Relaxed structures: LiFeP

A uniaxial stress strained LiFeP along [110]. Positive strain is tensile. The atoms and the rest of the lattice relaxed, so that the only stress is the imposed one.

LiFeP (P4/nmm), +1.5% uniaxial strain along [110], relaxed in PBEsol (GPAW) (doubtful):
{"group": "Cmme", "cell": {"a": 5.174, "b": 5.254, "c": 5.838}, "sites": [["Fe", "4a", 0.25, 0, 0], ["Li", "4g", 0, 0.25, 0.346], ["P", "4g", 0, 0.25, 0.7936]]}

LiFeP (P4/nmm), +3% uniaxial strain along [110], relaxed in PBEsol (GPAW) (doubtful):
{"group": "Cmme", "cell": {"a": 5.173, "b": 5.332, "c": 5.808}, "sites": [["Fe", "4a", 0.25, 0, 0], ["Li", "4g", 0, 0.25, 0.3456], ["P", "4g", 0, 0.25, 0.7953]]}

LiFeP (P4/nmm), +4.5% uniaxial strain along [110], relaxed in PBEsol (GPAW) (doubtful):
{"group": "Cmme", "cell": {"a": 5.172, "b": 5.409, "c": 5.777}, "sites": [["Fe", "4a", 0.25, 0, 0], ["Li", "4g", 0, 0.25, 0.3452], ["P", "4g", 0, 0.25, 0.7969]]}

LiFeP (P4/nmm), +4.5% uniaxial strain along [110], other dimensions held, relaxed in PBEsol (GPAW):
{"group": "Cmme", "cell": {"a": 5.176, "b": 5.409, "c": 5.867}, "sites": [["Fe", "4a", 0.25, 0, 0], ["Li", "4g", 0, 0.25, 0.3449], ["P", "4g", 0, 0.25, 0.799]]}
